Relaxed structures: Ba2In2O5

In Ba2In2O5, one O atom in 20 (site 2 of 3) was replaced by P, S or Se. All runs used one cell of 36 atoms, in which the atoms and the lattice relaxed.

Ba2In2O5 (Ima2), relaxed in HSE06 (our DFT code):
{"group": "Ima2", "cell": {"a": 16.613, "b": 6.145, "c": 5.979}, "sites": [["Ba", "8c", 0.1086, 0.0177, 0.4998], ["In", "4a", 0, 0, 0.0053], ["In", "4b", 0.25, 0.5655, 0.4719], ["O", "4b", 0.25, 0.6328, 0.1298], ["O", "8c", 0.0084, 0.7458, 0.2518], ["O", "8c", 0.1378, 0.0558, 0.0276]]}

Ba2In2O5 (Ima2), relaxed in SG4 (VASP):
{"group": "Ima2", "cell": {"a": 16.533, "b": 6.142, "c": 5.963}, "sites": [["Ba", "8c", 0.1083, 0.0175, 0.4991], ["In", "4a", 0, 0, 0.0048], ["In", "4b", 0.25, 0.5651, 0.473], ["O", "4b", 0.25, 0.6283, 0.1268], ["O", "8c", 0.0091, 0.7449, 0.2503], ["O", "8c", 0.1371, 0.059, 0.031]]}

Ba2In2O5 (Ima2), relaxed in r2SCAN+rVV10 (our DFT code):
{"group": "Ima2", "cell": {"a": 16.671, "b": 6.104, "c": 5.954}, "sites": [["Ba", "8c", 0.109, 0.5142, 0.5001], ["In", "4a", 0, 0, 0.5048], ["In", "4b", 0.25, 0.0618, 0.4746], ["O", "4b", 0.25, 0.1327, 0.1312], ["O", "8c", 0.0082, 0.2458, 0.2511], ["O", "8c", 0.1368, 0.5537, 0.0261]]}

P substituting for O (site 2 of 3) in Ba2In2O5 (Ima2), 1 in 20, spin-polarized, relaxed in HSE06 (our DFT code):
36
Lattice="0.0138 6.3949 6.0055 0.0069 -6.4261 6.0361 8.2294 -3.2088 3.0324" pbc="T T T"
O 4.125 -2.319 2.252
O 2.346 0.592 2.885
In 4.057 -0.443 3.17
O 0.1 -1.587 4.49
O 4.131 -0.885 5.225
O 2.373 2.595 5.678
O 5.928 -3.638 5.808
O 2.304 -3.462 5.873
Ba 1.951 -5.988 5.98
In 8.103 -3.063 6.019
Ba 1.779 0.084 5.974
Ba 6.391 0.241 6
Ba 6.436 -6.356 6.139
In 4.174 -2.702 6.214
O 7.919 -1.658 7.524
O 0.094 -1.643 7.519
P 0.66 4.717 7.496
O 4.151 -2.364 8.263
O 5.915 0.377 8.832
O 5.935 -6.08 8.86
O 2.297 0.255 8.907
In 8.199 -6.378 9.037
In 8.075 -0.198 8.977
Ba 6.455 3.086 8.957
Ba 6.394 -3.464 9.119
Ba 1.804 -3.311 9.089
In 4.151 -0.539 9.225
Ba 2.031 2.773 9.209
O 8.036 -1.752 10.527
O 0.123 -1.568 10.549
O 8.049 -7.884 10.561
O 4.131 -0.936 11.277
O 5.935 -3.567 11.978
In 8.222 -3.262 12.044
In 4.034 -2.796 12.241
O 8.167 -1.633 13.56

P substituting for O (site 2 of 3) in Ba2In2O5 (Ima2), 1 in 20, spin-polarized, relaxed in PBEsol (our DFT code):
36
Lattice="0.011 6.3955 5.9512 0.0119 -6.455 6.0116 8.1435 -3.2283 3.0218" pbc="T T T"
O 4.084 -2.366 2.276
O 2.287 0.611 2.875
In 3.997 -0.459 3.134
O 0.129 -1.611 4.452
O 4.095 -0.88 5.202
O 2.286 2.561 5.62
O 5.882 -3.71 5.724
Ba 1.947 -5.987 5.931
O 2.257 -3.466 5.856
In 8.062 -3.089 5.983
Ba 1.757 0.035 5.955
Ba 6.32 0.215 6.001
Ba 6.384 -6.375 6.075
In 4.151 -2.728 6.152
P 0.739 4.733 7.417
O 0.086 -1.668 7.49
O 7.778 -1.708 7.5
O 4.115 -2.403 8.212
O 5.86 -6.082 8.765
O 2.268 0.24 8.817
O 5.89 0.387 8.8
In 8.069 -0.241 8.936
Ba 6.392 3.056 8.923
In 8.088 -6.421 8.993
Ba 1.785 -3.319 9.007
Ba 6.319 -3.492 9.077
Ba 1.988 2.745 9.145
In 4.125 -0.556 9.155
O 7.953 -7.909 10.529
O 7.956 -1.784 10.489
O 0.169 -1.581 10.516
O 4.086 -0.966 11.215
O 5.849 -3.646 11.901
In 8.12 -3.303 11.989
In 3.955 -2.83 12.176
O 8.066 -1.684 13.488

P substituting for O (site 2 of 3) in Ba2In2O5 (Ima2), 1 in 20, spin-polarized, relaxed in r2SCAN (our DFT code):
36
Lattice="0.0077 6.4019 6.0148 0.0124 -6.4292 6.0411 8.2409 -3.2177 3.0346" pbc="T T T"
O 4.126 -2.318 2.241
O 2.326 0.605 2.919
In 4.053 -0.436 3.158
O 0.115 -1.592 4.497
O 4.14 -0.903 5.211
O 2.327 2.597 5.693
O 5.95 -3.661 5.814
O 2.283 -3.443 5.912
Ba 1.964 -5.996 5.968
In 8.148 -3.067 6.034
Ba 1.789 0.048 5.995
Ba 6.39 0.217 6.025
Ba 6.443 -6.381 6.117
In 4.186 -2.725 6.204
O 7.913 -1.667 7.54
O 0.081 -1.642 7.533
P 0.665 4.733 7.516
O 4.164 -2.351 8.251
O 5.948 -6.088 8.86
O 2.29 0.243 8.91
O 5.951 0.384 8.87
In 8.197 -6.39 9.046
In 8.151 -0.204 8.986
Ba 6.451 3.097 8.988
Ba 6.396 -3.453 9.122
Ba 1.811 -3.277 9.07
In 4.167 -0.521 9.219
Ba 2.032 2.781 9.227
O 8.059 -1.752 10.549
O 8.059 -7.891 10.576
O 0.14 -1.565 10.566
O 4.126 -0.953 11.271
O 5.937 -3.573 11.995
In 8.221 -3.267 12.061
In 4.023 -2.809 12.247
O 8.174 -1.644 13.579

P substituting for O (site 2 of 3) in Ba2In2O5 (Ima2), 1 in 20, spin-polarized, relaxed in r2SCAN+rVV10 (our DFT code):
36
Lattice="0.0067 6.3827 5.9878 0.0138 -6.4101 6.0141 8.194 -3.2097 3.0213" pbc="T T T"
O 4.101 -2.317 2.238
O 2.299 0.614 2.909
In 4.021 -0.431 3.135
O 0.126 -1.589 4.471
O 7.992 -1.458 4.518
O 4.121 -0.903 5.18
O 2.299 2.571 5.663
O 5.923 -3.669 5.778
Ba 1.963 -5.965 5.934
O 2.258 -3.414 5.898
In 8.122 -3.062 6.009
Ba 1.78 0.025 5.98
Ba 6.349 0.21 6.011
Ba 6.409 -6.365 6.074
In 4.171 -2.725 6.166
O 7.846 -1.669 7.509
O 0.074 -1.638 7.506
P 0.688 4.726 7.47
O 4.144 -2.337 8.206
O 5.91 -6.063 8.806
O 5.932 0.392 8.846
In 8.131 -0.212 8.946
O 2.27 0.239 8.864
In 8.14 -6.372 9.005
Ba 1.802 -3.252 9.02
Ba 6.415 3.089 8.96
Ba 6.354 -3.439 9.084
In 4.148 -0.511 9.172
Ba 2.014 2.774 9.189
O 8.013 -1.748 10.508
O 0.158 -1.56 10.531
O 4.098 -0.959 11.216
O 5.9 -3.568 11.946
In 8.168 -3.26 12.014
In 3.987 -2.807 12.195
O 8.121 -1.642 13.521

S substituting for O (site 2 of 3) in Ba2In2O5 (Ima2), 1 in 20, relaxed in HSE06 (our DFT code):
36
Lattice="0.0001 6.3659 6.1441 0.008 -6.2992 6.0756 8.1704 -3.155 3.0434" pbc="T T T"
O 4.06 -2.248 2.199
O 2.239 0.534 3.04
In 4.017 -0.42 3.219
O 7.984 -1.474 4.574
O 0.117 -1.486 4.659
O 4.096 -0.882 5.261
O 2.269 2.691 5.775
Ba 1.875 -5.999 5.94
O 5.927 -3.57 5.896
O 2.283 -3.442 5.969
Ba 1.787 0.119 6.111
Ba 6.35 0.237 6.101
Ba 6.395 -6.23 6.179
In 8.124 -3.013 6.156
In 4.152 -2.677 6.29
O 0.1 -1.573 7.632
O 7.859 -1.568 7.614
S 0.472 4.718 7.679
O 4.119 -2.23 8.322
O 5.879 -5.935 8.936
O 5.919 0.465 8.947
In 8.132 -0.087 9.034
O 2.283 0.375 9.042
In 8.132 -6.253 9.141
Ba 1.792 -3.196 9.131
Ba 6.398 3.114 9.119
Ba 6.364 -3.316 9.219
In 4.141 -0.42 9.332
Ba 1.952 2.909 9.41
O 7.998 -1.608 10.642
O 0.137 -1.491 10.616
O 4.106 -0.835 11.38
O 5.875 -3.45 12.091
In 8.15 -3.122 12.16
In 3.999 -2.669 12.376
O 8.069 -1.523 13.737

S substituting for O (site 2 of 3) in Ba2In2O5 (Ima2), 1 in 20, relaxed in PBEsol (our DFT code):
36
Lattice="0.0015 6.3492 6.1035 0.0094 -6.3 6.0533 8.1192 -3.1553 3.0342" pbc="T T T"
O 4.042 -2.28 2.21
O 2.22 0.56 2.963
In 3.986 -0.421 3.187
O 0.128 -1.482 4.64
O 7.915 -1.474 4.566
O 4.067 -0.863 5.242
O 2.241 2.648 5.707
O 5.896 -3.609 5.811
Ba 1.87 -5.989 5.944
O 2.254 -3.442 5.952
Ba 6.365 -6.238 6.145
In 8.075 -3.021 6.13
Ba 1.772 0.098 6.1
Ba 6.306 0.229 6.086
In 4.139 -2.684 6.247
O 0.098 -1.588 7.609
O 7.768 -1.589 7.594
S 0.517 4.69 7.647
O 4.102 -2.261 8.291
O 5.845 -5.916 8.864
O 5.895 0.482 8.893
In 8.096 -0.098 8.996
O 2.262 0.366 8.959
In 8.073 -6.258 9.105
Ba 1.781 -3.192 9.078
Ba 6.366 3.097 9.091
Ba 6.321 -3.323 9.196
In 4.123 -0.43 9.28
Ba 1.954 2.878 9.377
O 7.945 -1.607 10.614
O 0.156 -1.488 10.591
O 4.079 -0.834 11.339
O 5.839 -3.483 12.014
In 8.099 -3.132 12.119
In 3.963 -2.69 12.313
O 8.021 -1.544 13.686

S substituting for O (site 2 of 3) in Ba2In2O5 (Ima2), 1 in 20, relaxed in r2SCAN (our DFT code):
36
Lattice="-0.0011 6.3651 6.1525 0.0082 -6.2929 6.0781 8.2016 -3.1526 3.044" pbc="T T T"
O 4.072 -2.235 2.181
O 2.24 0.542 3.029
In 4.031 -0.402 3.205
O 8.009 -1.474 4.584
O 0.124 -1.483 4.664
O 4.109 -0.893 5.242
O 2.267 2.683 5.783
O 5.956 -3.574 5.903
Ba 1.892 -6.002 5.953
O 2.271 -3.42 5.998
Ba 1.801 0.099 6.13
Ba 6.365 0.223 6.107
Ba 6.412 -6.249 6.172
In 8.163 -3.011 6.165
In 4.168 -2.689 6.282
O 0.09 -1.568 7.644
O 7.886 -1.567 7.625
S 0.463 4.716 7.694
O 4.137 -2.213 8.311
O 5.913 -5.933 8.946
In 8.173 -0.083 9.042
O 2.277 0.368 9.046
O 5.953 0.471 8.962
In 8.162 -6.248 9.148
Ba 1.803 -3.168 9.131
Ba 6.413 3.135 9.137
Ba 6.381 -3.296 9.225
In 4.157 -0.399 9.325
Ba 1.967 2.924 9.426
O 0.144 -1.485 10.635
O 8.031 -1.598 10.658
O 4.117 -0.84 11.371
O 5.908 -3.436 12.11
In 8.18 -3.114 12.177
In 4.013 -2.677 12.374
O 8.105 -1.518 13.755

S substituting for O (site 2 of 3) in Ba2In2O5 (Ima2), 1 in 20, relaxed in r2SCAN+rVV10 (our DFT code):
36
Lattice="-0.0012 6.3387 6.1237 0.0086 -6.2678 6.0507 8.1697 -3.1404 3.0305" pbc="T T T"
O 4.056 -2.228 2.171
O 2.228 0.552 2.993
In 4.012 -0.393 3.179
O 0.132 -1.477 4.639
O 7.967 -1.469 4.567
O 4.093 -0.894 5.209
O 2.254 2.656 5.747
Ba 1.891 -5.973 5.937
O 5.936 -3.575 5.861
O 2.251 -3.396 5.988
Ba 6.388 -6.233 6.136
In 8.134 -3.001 6.138
Ba 1.796 0.084 6.111
Ba 6.334 0.217 6.085
In 4.156 -2.687 6.248
O 0.085 -1.562 7.613
O 7.839 -1.565 7.593
S 0.479 4.692 7.663
O 4.127 -2.199 8.268
O 5.892 -5.904 8.898
O 5.937 0.478 8.928
In 8.15 -0.084 9.001
O 2.263 0.364 8.993
In 8.125 -6.223 9.107
Ba 1.798 -3.143 9.085
Ba 6.387 3.127 9.106
Ba 6.352 -3.278 9.189
In 4.142 -0.389 9.279
Ba 1.968 2.912 9.395
O 7.998 -1.589 10.614
O 0.153 -1.479 10.594
O 4.097 -0.842 11.317
O 5.888 -3.424 12.056
In 8.147 -3.101 12.128
In 3.992 -2.677 12.315
O 8.075 -1.514 13.697

Se substituting for O (site 2 of 3) in Ba2In2O5 (Ima2), 1 in 20, relaxed in HSE06 (our DFT code):
36
Lattice="0.0023 6.4059 6.17 0.0173 -6.372 6.1351 8.1294 -3.1959 3.0813" pbc="T T T"
O 4.061 -2.276 2.224
O 2.214 0.551 3.18
In 3.975 -0.45 3.251
O 7.942 -1.491 4.609
O 0.092 -1.504 4.721
O 4.086 -0.93 5.295
O 2.254 2.678 5.768
Ba 1.892 -6.019 5.903
O 5.902 -3.642 5.924
O 2.286 -3.476 6.044
Ba 1.78 0.108 6.123
Ba 6.305 0.252 6.144
In 8.055 -3.032 6.222
Ba 6.381 -6.308 6.266
In 4.157 -2.703 6.354
O 0.096 -1.614 7.692
O 7.746 -1.593 7.664
Se 0.648 4.728 7.726
O 4.113 -2.274 8.386
O 5.837 -6.02 9.016
O 5.893 0.463 9.025
In 8.06 -0.147 9.097
O 2.291 0.341 9.125
In 8.088 -6.328 9.237
Ba 1.786 -3.251 9.204
Ba 6.387 3.119 9.166
Ba 6.318 -3.407 9.318
In 4.145 -0.476 9.408
Ba 2.035 2.849 9.545
O 7.944 -1.691 10.707
O 0.131 -1.504 10.676
O 4.101 -0.89 11.459
O 5.831 -3.516 12.192
In 8.102 -3.188 12.241
In 3.958 -2.715 12.48
O 8.046 -1.558 13.828

Se substituting for O (site 2 of 3) in Ba2In2O5 (Ima2), 1 in 20, relaxed in PBEsol (our DFT code):
36
Lattice="0.0058 6.3833 6.1203 0.0217 -6.3776 6.1149 8.0768 -3.1993 3.0765" pbc="T T T"
O 4.046 -2.314 2.242
O 2.191 0.575 3.136
In 3.941 -0.458 3.221
O 7.877 -1.496 4.6
O 0.102 -1.506 4.694
O 4.061 -0.917 5.279
O 2.225 2.631 5.695
O 5.873 -3.688 5.832
Ba 1.887 -6.011 5.897
O 2.26 -3.477 6.032
Ba 1.766 0.079 6.107
Ba 6.262 0.237 6.13
Ba 6.357 -6.319 6.228
In 8.009 -3.047 6.2
In 4.15 -2.716 6.311
O 7.636 -1.623 7.646
O 0.095 -1.633 7.664
Se 0.714 4.698 7.682
O 4.097 -2.315 8.355
O 5.801 -6.011 8.942
O 2.273 0.318 9.04
O 5.87 0.478 8.973
Ba 1.778 -3.253 9.143
In 8.029 -0.165 9.055
Ba 6.358 3.095 9.139
In 8.028 -6.341 9.202
Ba 6.274 -3.421 9.297
In 4.131 -0.495 9.352
Ba 2.041 2.805 9.503
O 0.156 -1.511 10.647
O 7.895 -1.695 10.68
O 4.08 -0.899 11.414
O 5.794 -3.56 12.113
In 8.05 -3.209 12.2
In 3.921 -2.743 12.417
O 8 -1.59 13.77

Se substituting for O (site 2 of 3) in Ba2In2O5 (Ima2), 1 in 20, relaxed in r2SCAN (our DFT code):
36
Lattice="0.0024 6.4097 6.1789 0.0175 -6.3647 6.1324 8.1539 -3.1922 3.0802" pbc="T T T"
O 4.072 -2.263 2.206
O 2.218 0.568 3.141
In 3.985 -0.432 3.231
O 7.957 -1.489 4.618
O 0.104 -1.495 4.722
O 4.094 -0.94 5.269
O 2.252 2.665 5.768
Ba 1.91 -6.01 5.934
O 5.925 -3.65 5.92
O 2.271 -3.446 6.078
Ba 6.394 -6.33 6.249
In 8.089 -3.03 6.23
Ba 1.792 0.086 6.151
Ba 6.312 0.243 6.15
In 4.173 -2.711 6.343
O 0.085 -1.605 7.702
O 7.761 -1.591 7.673
Se 0.642 4.724 7.745
O 4.13 -2.248 8.37
O 5.868 -6.012 9.016
O 5.922 0.479 9.039
In 8.102 -0.138 9.096
O 2.283 0.341 9.113
In 8.108 -6.316 9.238
Ba 1.796 -3.216 9.194
Ba 6.398 3.143 9.185
Ba 6.329 -3.379 9.323
In 4.155 -0.449 9.4
Ba 2.057 2.868 9.567
O 7.968 -1.676 10.72
O 0.141 -1.5 10.693
O 4.105 -0.89 11.448
O 5.859 -3.496 12.208
In 8.13 -3.175 12.258
In 3.964 -2.719 12.474
O 8.08 -1.548 13.844

Se substituting for O (site 2 of 3) in Ba2In2O5 (Ima2), 1 in 20, relaxed in SG4 (VASP):
36
Lattice="0.0052 6.3882 6.124 0.0217 -6.389 6.1253 8.0741 -3.2054 3.0813" pbc="T T T"
O 4.045 -2.328 2.255
In 3.938 -0.465 3.226
O 2.19 0.578 3.152
O 7.874 -1.499 4.606
O 0.105 -1.517 4.691
O 4.061 -0.915 5.291
O 2.218 2.63 5.7
O 5.872 -3.699 5.837
Ba 1.885 -6.017 5.896
O 2.257 -3.485 6.037
Ba 1.76 0.076 6.107
Ba 6.265 0.236 6.136
Ba 6.364 -6.329 6.229
In 8.006 -3.056 6.206
In 4.15 -2.72 6.319
O 0.096 -1.636 7.67
O 7.625 -1.634 7.658
Se 0.729 4.709 7.682
O 4.094 -2.329 8.369
O 5.797 -6.023 8.952
O 5.87 0.475 8.992
In 8.032 -0.168 9.064
O 2.27 0.313 9.06
Ba 6.361 3.09 9.149
In 8.021 -6.356 9.212
Ba 1.772 -3.263 9.153
Ba 6.276 -3.432 9.309
In 4.131 -0.505 9.367
Ba 2.027 2.803 9.509
O 7.897 -1.695 10.697
O 0.155 -1.524 10.659
O 4.079 -0.903 11.434
O 5.789 -3.572 12.127
In 8.045 -3.22 12.214
In 3.914 -2.749 12.438
O 7.992 -1.604 13.786

Se substituting for O (site 2 of 3) in Ba2In2O5 (Ima2), 1 in 20, relaxed in r2SCAN+rVV10 (our DFT code):
36
Lattice="0.0038 6.383 6.148 0.0183 -6.3391 6.1027 8.1178 -3.179 3.0667" pbc="T T T"
O 4.056 -2.259 2.197
O 2.207 0.582 3.088
In 3.965 -0.422 3.202
O 7.91 -1.483 4.601
O 0.116 -1.489 4.693
O 4.074 -0.941 5.232
O 2.241 2.633 5.727
Ba 1.909 -5.975 5.927
O 5.902 -3.653 5.873
O 2.25 -3.415 6.072
Ba 1.787 0.07 6.138
Ba 6.277 0.239 6.126
Ba 6.368 -6.316 6.207
In 8.06 -3.021 6.201
In 4.162 -2.708 6.308
O 7.706 -1.592 7.64
O 0.079 -1.597 7.668
Se 0.661 4.696 7.71
O 4.119 -2.232 8.325
O 5.845 -5.982 8.964
O 5.902 0.488 9.004
Ba 1.791 -3.189 9.143
In 8.075 -0.138 9.05
O 2.266 0.336 9.054
In 8.066 -6.29 9.195
Ba 6.372 3.133 9.153
Ba 6.297 -3.36 9.285
In 4.138 -0.438 9.353
Ba 2.061 2.855 9.537
O 0.151 -1.499 10.65
O 7.93 -1.663 10.674
O 4.081 -0.89 11.393
O 5.838 -3.481 12.152
In 8.095 -3.16 12.208
In 3.941 -2.718 12.413
O 8.049 -1.544 13.784
